Cu2SnPd (P-6m2)

Cu2SnPd was built from Cu2SnBi (P-6m2; itself made from SnCu by substitution) by replacing Bi by Pd.

Method
PBE: plane-wave DFT (VASP), gave the structure
PET-OMat-S: machine-learned potential, relaxed for itself

Computing times, on virtual CPUs of a shared server
Method | k-points | One run
PBE (VASP) | 10×10×7 | 52 s on 1 CPU
PET-OMat-S | n/a | under 1 s on 1 CPU
One run is the wall time to compute the 4-atom cell from scratch, at fixed geometry with those k-points, plus any analysis of its bands, orbitals and charges, which differs between methods.

A machine-learned potential finds that this structure, once disturbed, distorts and gains at least 252 meV per atom. The plasma energy is the unscreened one, from the bands' slopes on the Fermi surface, which was sampled on a fine grid of its own, and not on the k-mesh. It is not the plasmon's energy, which is shifted by transitions between bands. Among metals that have been measured, Drude fits to optical data mostly come within 10% of such values for simple and noble metals. They are up to about 40% lower for transition metals and their compounds, and lower still for strongly correlated ones. The mean over directions is a root mean square. The product ρλ of resistivity and mean free path follows from the Fermi surface alone, which was sampled on a fine grid of its own, and not on the k-mesh. It assumes one mean free path λ for all electrons, and gives neither ρ nor λ by itself. The smaller it is, the less resistivity a thin film's or wire's surfaces add. As a guide to real films it is rough: among metals that have been measured, fits to resistivity against thickness match it for some, and are larger for most, at times tenfold. The mean over directions is a harmonic one.

Structure
Hexagonal, P-6m2 (No. 187), with a = 4.051 Å, c = 4.898 Å
Cu 2g (0, 0, 0.246)
Sn 1f (2/3, 1/3, 1/2)
Pd 1c (1/3, 2/3, 0)

Properties
Method | Formation energy (eV/atom) | Volume per atom (Å³) | Drude plasma energy (mean over directions), in eV | Resistivity times mean free path, ρλ (mean over directions), in 10⁻¹⁶ Ω m²
PBE | 0.074 | 17.40 | 7.02 | 8.82
PET-OMat-S | 0.043 | 17.22 | n/a | n/a

It has no band gap in PBE.

Stability
At 0 K, PBE finds no imaginary vibration at the zone centre, though PET-OMat-S finds it unstable against strain. In PBE it is unstable against its elements.